Computed properties of WNb3O8 (Pmmm)

This crystal was built from WV3O8 (Pmmm; itself made from VO2 by substitution) by replacing V by Nb.

Method
Structure relaxed by PBE in the program VASP. Relaxed separately: the machine-learned potential MACE-MPA-0.

Computing times, on virtual CPUs of a shared server
Method | k-points | One run
PBE (VASP) | 12×5×5 | 1.9 min on 4 CPUs
MACE-MPA-0 | n/a | under 1 s on 1 CPU
One run is the wall time to compute the 12-atom cell from scratch, at fixed geometry with those k-points, plus any analysis of its bands, orbitals and charges, which differs between methods.

A machine-learned potential finds that this structure, once disturbed, distorts and gains at least 8 meV per atom. The density of states is a broadened average over interpolated bands, and can be 20% or more from the value at the Fermi level itself.

Structure
The crystal is orthorhombic, Pmmm (No. 47), with a = 2.858 Å, b = 7.029 Å, c = 7.056 Å. Its sites are O 2q (0, 0, 0.290), 2p (1/2, 0.281, 1/2), 2r (0, 1/2, 0.212), 2o (1/2, 0.212, 0); Nb 1a (0, 0, 0), 1g (0, 1/2, 1/2), 1f (1/2, 1/2, 0); W 1d (1/2, 0, 1/2).

Properties
Method | Formation energy (eV/atom) | Volume per atom (Å³) | Bulk modulus (GPa) | Density of states within 0.4 eV of E_F (states/eV per atom)
PBE | −2.363 | 11.81 | n/a | 0.47
MACE-MPA-0 | n/a | 12.34 | 201 | n/a

It has no band gap in PBE, and the states at the Fermi level are mainly Nb d and W d.

Stability
At 0 K, MACE-MPA-0 finds it unstable, with imaginary vibration in a supercell of 48 atoms (down to 77i cm⁻¹).